Crystal record: NbW3Se5Te3 (Cm)

The starting structure is that of WSe2 (P6_3/mmc), with 3/8 of the Se replaced by Te and 1/4 of the W replaced by Nb in one ordered arrangement.

How was it computed?
Structure relaxed by PBE+D3(BJ) in the program VASP.

Computing times, on virtual CPUs of a shared server
Method | k-points | One run
PBE+D3(BJ) (VASP) | 9×9×9 | 4.7 min on 12 CPUs
r2SCAN+rVV10 (VASP) | 9×9×9 | 7.6 min on 16 CPUs
One run is the wall time to compute the 12-atom cell from scratch, at fixed geometry with those k-points, plus any analysis of its bands, orbitals and charges, which differs between methods.

The density of states is a broadened average over interpolated bands, and can be 20% or more from the value at the Fermi level itself. The orbitals' densities at the program's own Fermi level add up to more than the PBE+D3(BJ) density of states. Two such values in three are over 10% too low, and some by half.

Where are the atoms?
The crystal is monoclinic (Cm). Its primitive cell in POSCAR format:
NbW3Se5Te3
1.0
0 -3.3988 0
-5.8868 0 0.0001
2.9437 1.6994 -12.9964
Se Nb Te W
5 1 3 3
Direct
0.0622 0.3917 0.1243
0.8097 0.4767 0.6194
0.1886 0.5172 0.3772
0.5609 0.8983 0.1218
0.6899 0.0283 0.3797
0.1254 0.7961 0.2509
0.9464 0.6138 0.8927
0.3019 0.9673 0.6037
0.444 0.1095 0.888
0.6253 0.289 0.2505
0.3729 0.6993 0.7458
0.8729 0.2128 0.7459

What does the calculation predict?
Property | PBE+D3(BJ)
Formation energy (eV/atom) | −0.439
Volume per atom (Å³) | 21.67
Density of states within 0.4 eV of E_F (states/eV per atom) | 0.31

It has no band gap in PBE+D3(BJ), and the states at the Fermi level are mainly W d and Nb d. Local-orbital rev-vdW-DF2 in the program CP2K disagrees on the volume per atom, giving 23.35 Å³.